Relaxed structures: Sn2GeSiO8

In Sn2GeSiO8, every O atom was replaced by S, Se or Te. Each began in the structure of Sn2GeSiO8, and the atoms and the lattice relaxed within its symmetry.

Sn2GeSiS8 (Cmm2), unstable to distortion according to a learned potential, relaxed in LDA (VASP):
{"group": "Cmm2", "cell": {"a": 8.202, "b": 8.239, "c": 7.214}, "sites": [["Ge", "2a", 0, 0, 0.9897], ["S", "4d", 0.1885, 0, 0.2372], ["S", "4d", 0.2046, 0, 0.7602], ["S", "4e", 0, 0.3074, 0.98], ["S", "4e", 0, 0.3153, 0.5225], ["Si", "2b", 0, 0.5, 0.7567], ["Sn", "2a", 0, 0, 0.5072], ["Sn", "2b", 0, 0.5, 0.2466]]}

Sn2GeSiSe8 (Cmm2), unstable to distortion according to a learned potential, relaxed in LDA (VASP):
{"group": "Cmm2", "cell": {"a": 8.664, "b": 8.712, "c": 7.693}, "sites": [["Ge", "2a", 0, 0, 0.9931], ["Se", "4d", 0.1914, 0, 0.2398], ["Se", "4d", 0.2091, 0, 0.7609], ["Se", "4e", 0, 0.3051, 0.9782], ["Se", "4e", 0, 0.3127, 0.5208], ["Si", "2b", 0, 0.5, 0.7533], ["Sn", "2a", 0, 0, 0.5086], ["Sn", "2b", 0, 0.5, 0.2456]]}

Sn2GeSiTe8 (P-42m), unstable to distortion according to a learned potential, relaxed in LDA (VASP):
{"group": "P-42m", "cell": {"a": 6.694, "c": 8.221}, "sites": [["Ge", "1a", 0, 0, 0], ["Si", "1b", 0.5, 0.5, 0.5], ["Sn", "1c", 0, 0, 0.5], ["Sn", "1d", 0.5, 0.5, 0], ["Te", "4n", 0.219, 0.219, 0.8046], ["Te", "4n", 0.2868, 0.2868, 0.3116]]}
